Relaxed structures: WMo3

In WMo3, one W atom in 8 was replaced by Mn or Ta. All runs used one cell of 32 atoms, in which the atoms and the lattice relaxed.

WMo3 (P2/m), relaxed in r2SCAN:
{"group": "P2/m", "cell": {"a": 2.734, "b": 4.459, "c": 5.233, "beta": 100.07}, "sites": [["Mo", "1g", 0.5, 0, 0.5], ["Mo", "2n", 0.2523, 0.5, 0.7503], ["W", "1a", 0, 0, 0]]}

WMo3 (P2/m), relaxed in HSE06:
{"group": "P2/m", "cell": {"a": 2.721, "b": 4.44, "c": 5.215, "beta": 100.02}, "sites": [["Mo", "1g", 0.5, 0, 0.5], ["Mo", "2n", 0.2529, 0.5, 0.75], ["W", "1a", 0, 0, 0]]}

Mn substituting for W in WMo3 (P2/m), 1 in 8, spin-polarized, relaxed in r2SCAN:
{"group": "C2/m", "cell": {"a": 13.739, "b": 8.908, "c": 8.188, "beta": 92.54}, "sites": [["Mn", "2a", 0, 0, 0], ["Mo", "4i", 0.0619, 0, 0.3712], ["Mo", "4i", 0.0626, 0.5, 0.3754], ["Mo", "4i", 0.188, 0.5, 0.1246], ["Mo", "4i", 0.1892, 0, 0.1253], ["Mo", "8j", 0.031, 0.2514, 0.189], ["Mo", "8j", 0.0944, 0.2499, 0.5627], ["Mo", "8j", 0.154, 0.2473, 0.9393], ["Mo", "8j", 0.2189, 0.25, 0.3122], ["W", "2b", 0, 0.5, 0], ["W", "4i", 0.1253, 0, 0.7483], ["W", "4i", 0.1253, 0.5, 0.75], ["W", "4i", 0.2498, 0.5, 0.4994]]}

Mn substituting for W in WMo3 (P2/m), 1 in 8, spin-polarized, relaxed in PBEsol:
{"group": "C2/m", "cell": {"a": 13.633, "b": 8.844, "c": 8.128, "beta": 92.5}, "sites": [["Mn", "2a", 0, 0, 0], ["Mo", "4i", 0.0621, 0, 0.3719], ["Mo", "4i", 0.0625, 0.5, 0.3752], ["Mo", "4i", 0.1875, 0, 0.1242], ["Mo", "4i", 0.188, 0.5, 0.1246], ["Mo", "8j", 0.0308, 0.2491, 0.1872], ["Mo", "8j", 0.094, 0.2496, 0.5625], ["Mo", "8j", 0.1544, 0.2478, 0.9389], ["Mo", "8j", 0.2188, 0.2499, 0.3116], ["W", "2b", 0, 0.5, 0], ["W", "4i", 0.1241, 0, 0.7509], ["W", "4i", 0.125, 0.5, 0.7501], ["W", "4i", 0.25, 0, 0.5001]]}

Ta substituting for W in WMo3 (P2/m), 1 in 8, relaxed in r2SCAN:
{"group": "C2/m", "cell": {"a": 13.77, "b": 8.929, "c": 8.212, "beta": 92.64}, "sites": [["Mo", "4i", 0.0624, 0, 0.3752], ["Mo", "4i", 0.0625, 0.5, 0.3748], ["Mo", "4i", 0.1875, 0.5, 0.1249], ["Mo", "4i", 0.1885, 0, 0.1259], ["Mo", "8j", 0.0309, 0.2518, 0.1893], ["Mo", "8j", 0.0944, 0.2502, 0.5623], ["Mo", "8j", 0.156, 0.25, 0.9381], ["Mo", "8j", 0.219, 0.25, 0.3124], ["Ta", "2a", 0, 0, 0], ["W", "2b", 0, 0.5, 0], ["W", "4i", 0.1255, 0.5, 0.7499], ["W", "4i", 0.126, 0, 0.7483], ["W", "4i", 0.25, 0.5, 0.4994]]}

Ta substituting for W in WMo3 (P2/m), 1 in 8, relaxed in PBEsol:
{"group": "C2/m", "cell": {"a": 13.676, "b": 8.876, "c": 8.166, "beta": 92.62}, "sites": [["Mo", "4i", 0.0624, 0, 0.3753], ["Mo", "4i", 0.0625, 0.5, 0.3748], ["Mo", "4i", 0.1876, 0.5, 0.1249], ["Mo", "4i", 0.1884, 0, 0.1259], ["Mo", "8j", 0.031, 0.2516, 0.1892], ["Mo", "8j", 0.0943, 0.2502, 0.5622], ["Mo", "8j", 0.1561, 0.2501, 0.938], ["Mo", "8j", 0.2189, 0.25, 0.3123], ["Ta", "2a", 0, 0, 0], ["W", "2b", 0, 0.5, 0], ["W", "4i", 0.1255, 0.5, 0.7499], ["W", "4i", 0.1259, 0, 0.7485], ["W", "4i", 0.25, 0.5, 0.4994]]}

Ta substituting for W in WMo3 (P2/m), 1 in 8, relaxed in HSE06:
{"group": "C2/m", "cell": {"a": 13.717, "b": 8.89, "c": 8.177, "beta": 92.58}, "sites": [["Mo", "4i", 0.0624, 0, 0.3752], ["Mo", "4i", 0.0625, 0.5, 0.3748], ["Mo", "4i", 0.1875, 0.5, 0.1249], ["Mo", "4i", 0.1886, 0, 0.126], ["Mo", "8j", 0.0309, 0.2519, 0.1897], ["Mo", "8j", 0.0945, 0.2502, 0.562], ["Mo", "8j", 0.156, 0.25, 0.9384], ["Mo", "8j", 0.219, 0.25, 0.3122], ["Ta", "2a", 0, 0, 0], ["W", "2b", 0, 0.5, 0], ["W", "4i", 0.1256, 0.5, 0.75], ["W", "4i", 0.1261, 0, 0.7482], ["W", "4i", 0.25, 0.5, 0.4993]]}
